Computed properties of Al5CoPd3Pt (Pmm2)

Al5CoPd3Pt was derived from Fe5CoPt4 (Pmmm) by replacing 75% of the Pt by Pd in an ordered pattern, then replacing Fe by Cu, then replacing Cu by Al.

The DFT code relaxed the cell in r2SCAN, with the DFT code's soft PAW datasets, plane waves to 500 eV, Gaussian smearing of 0.1 eV. A copy was also relaxed with the hybrid HSE06.

Computing times, on virtual CPUs of a shared AMD EPYC server
Method | k-points | One run
r2SCAN | 12×9×2 | 1.9 min on 2 CPUs
r2SCAN (second run) | 12×9×2 | 2.5 min on 1 CPU
HSE06 | 11×9×2 | 91 s on 8 CPUs
PBEsol+DMFT (w2dynamics) | 12×12×2 | not given
One run is the wall time to compute the 10-atom cell from scratch, at fixed geometry with those k-points, plus any analysis of its bands, orbitals and charges, which differs between methods. DMFT's k-points and times are for primitive cells, which can have fewer atoms, and one run covers its bands and all the iterations of its loop.

The cell's proportions changed by 35% as it relaxed. To within 0.02 Å, the relaxed crystal has the higher symmetry P4mm. In a test of crystals so near a higher symmetry, about one in twenty had stopped over 1 meV per atom short of its minimum. r2SCAN tends to overstate a metal's moments. HSE06 tends to make a metal's bands too wide and its moments too large, so a GGA is often nearer to measurement. The density of states is a broadened average over interpolated bands, and can be 20% or more from the value at the Fermi level itself. Bulk Al5CoPd3Pt was computed with parallel spins. At its relaxed geometry under PBEsol, one antiparallel start ends within 15 meV per magnetic atom, so the true order is left open. That test may not hold for r2SCAN, which finds much larger moments.

data_Al5CoPd3Pt
_symmetry_space_group_name_H-M 'Pmm2'
_symmetry_Int_Tables_number 25
_cell_length_a 2.999
_cell_length_b 3.014
_cell_length_c 15.198
_cell_angle_alpha 90
_cell_angle_beta 90
_cell_angle_gamma 90
loop_
_atom_site_label
_atom_site_fract_x
_atom_site_fract_y
_atom_site_fract_z
Al1 0 0 0.0004
Al2 0 0 0.7938
Al3 0 0 0.2059
Al4 0 0 0.5875
Al5 0 0 0.4122
Co1 0.5 0.5 0.4999
Pt1 0.5 0.5 0.8955
Pd1 0.5 0.5 0.1049
Pd2 0.5 0.5 0.6922
Pd3 0.5 0.5 0.3077

At 0 K, the machine-learned potential MACE-MPA-0 finds no imaginary vibration in a supercell of 40 atoms.

Property | r2SCAN | HSE06
Formation energy (eV/atom) | −0.840 | n/a
Spin moment per atom (μB) | 0.09 | 0.15
Volume per atom (Å³) | 13.73 | n/a
Density of states at E_F (states/eV per atom) | 0.30 | 0.25

It has no band gap in r2SCAN. It has none in HSE06 either. The force field EAM has no result, as it relaxes the crystal to another structure. Dynamical mean-field theory (PBEsol+DMFT in w2dynamics; U = 7.3 eV and J = 0.88 eV on Co d) describes the paramagnet at 600 K. Such results depend on U and J. The paramagnet is a Fermi liquid. It has a mass enhancement of 1.3 and no large unscreened d moment.